Relaxed structures: SiO2

Films of SiO2 with (0001) faces were cut to different thicknesses. Each has the bulk's composition, and bare surfaces. The in-plane lattice was held at the bulk's, and all atoms relaxed.

The (0001) surface of SiO2 (P3121), 5.5 Å film, relaxed in PBEsol (VASP):
9
Lattice="4.9584 0 0 -2.4792 4.2941 0 0 0 17.9405" pbc="T T F"
O -0.482 1.682 6.731
Si 0.818 1.79 7.523
O 1.872 0.626 7.833
O 1.325 3.131 8.314
Si 2.853 0 8.97
O 3.804 1.163 9.626
O -0.608 3.668 10.107
Si 3.297 2.504 10.418
O 1.997 2.612 11.209

The (0001) surface of SiO2 (P3121), 7.3 Å film, relaxed in PBEsol (VASP):
12
Lattice="4.9584 0 0 -2.4792 4.2941 0 0 0 19.758" pbc="T T F"
O -0.786 1.754 6.659
Si 0.442 1.949 7.541
O 1.516 0.836 7.967
O 0.959 3.312 8.273
Si 2.647 0.26 8.956
O 3.712 1.389 9.504
O -0.653 3.909 10.254
Si -1.099 2.422 10.802
O 2.389 2.487 11.485
O -0.034 1.731 11.791
Si 1.467 1.357 12.217
O 1.912 0.196 13.099

The (0001) surface of SiO2 (P3121), 9.1 Å film, relaxed in PBEsol (VASP):
15
Lattice="4.9584 0 0 -2.4792 4.2941 0 0 0 21.5755" pbc="T T F"
O -0.795 1.543 6.707
Si 0.472 1.724 7.535
O 1.533 0.594 7.939
O 0.981 3.084 8.275
Si 0.134 4.285 8.972
O 3.649 1.098 9.596
O -0.706 3.63 10.221
Si -1.286 2.227 10.788
O 2.168 2.427 11.354
O -0.296 1.683 11.979
Si 1.18 2.026 12.604
O 1.797 0.692 13.301
O 1.198 3.264 13.637
Si 3.229 0.453 14.04
O 4.02 1.46 14.868

The (0001) surface of SiO2 (P3121), 10.9 Å film, relaxed in PBEsol (VASP):
18
Lattice="4.9584 0 0 -2.4792 4.2941 0 0 0 23.393" pbc="T T F"
O -0.643 1.644 6.695
Si 0.627 1.817 7.521
O 1.685 0.681 7.913
O 1.127 3.167 8.284
Si 2.743 0.073 8.967
O 3.765 1.181 9.605
O -0.6 3.714 10.197
Si -1.135 2.306 10.796
O 2.347 2.519 11.43
O -0.132 1.775 11.963
Si 1.345 1.989 12.597
O 1.879 0.581 13.196
O 1.286 3.113 13.788
Si 0.264 4.221 14.426
O 3.606 1.127 15.109
O -0.794 3.613 15.48
Si 3.106 2.477 15.872
O 1.836 2.65 16.698
